CoNi3S4 (P-43m)

This crystal was modelled from CrNi3S4 (P-43m) by replacing Cr by Zn, then replacing Zn by Co.

How was it computed?
Structure relaxed by PBEsol in the program Quantum ESPRESSO. Relaxed separately: the machine-learned potential PET-OMat-S and r2SCAN (VASP).

Computing times, on virtual CPUs of a shared Intel Xeon server
Method | k-points | One run
PBEsol (Quantum ESPRESSO) | 7×7×7 | 1.8 min on 6 CPUs
r2SCAN (VASP) | 7×7×7 | not given
PET-OMat-S | n/a | under 1 s on 1 CPU
PBEsol+DMFT (w2dynamics) | 12×12×12 | not given
One run is the wall time to compute the 8-atom cell from scratch, at fixed geometry with those k-points, plus any analysis of its bands, orbitals and charges, which differs between methods. DMFT's k-points and times are for primitive cells, which can have fewer atoms, and one run covers its bands and all the iterations of its loop.

The formation energy's elemental references include the S8 molecule. Bulk CoNi3S4 was computed with parallel spins. At its relaxed geometry under PBEsol, one antiparallel start ends about 55 meV per magnetic atom higher, and no other order was tried.

Where are the atoms?
The crystal is cubic (P-43m). Its primitive cell in POSCAR format:
CoNi3S4
1.0
5.016 0 0
0 5.016 0
0 0 5.016
S Co Ni
4 1 3
Direct
0.2489 0.2489 0.2489
0.2489 0.7511 0.7511
0.7511 0.7511 0.2489
0.7511 0.2489 0.7511
0.5 0.5 0.5
0 0.5 0.5
0.5 0 0.5
0.5 0.5 0

What is known of its stability?
At 0 K, PET-OMat-S finds no imaginary vibration in a supercell of 64 atoms.

What does the calculation predict?
Property | Method and value
Formation energy (eV/atom) | PBEsol gives −0.419, PET-OMat-S gives −0.355, r2SCAN gives −0.440
Spin moment per atom (μB) | PBEsol gives 0.18, r2SCAN gives 0.18
Volume per atom (Å³) | PBEsol gives 15.78, PET-OMat-S gives 16.84, r2SCAN gives 16.41
Bulk modulus (GPa) | PET-OMat-S gives 42

It has no band gap in PBEsol, and the states at the Fermi level are mainly Ni d, S p and Co d. The hybrid HSE06 in the program VASP has no result, as it failed a test of convergence. Dynamical mean-field theory (PBEsol+DMFT in w2dynamics; U = 7.3 eV and J = 0.88 eV on Co d; U = 8.5 eV and J = 0.93 eV on Ni d; a static U of 3 eV on S p) describes the paramagnet at 600 K. Such results depend on U and J, and some true Mott insulators stay metals. The paramagnet is a Fermi liquid. It has a mass enhancement of 1.4 and no large unscreened d moment.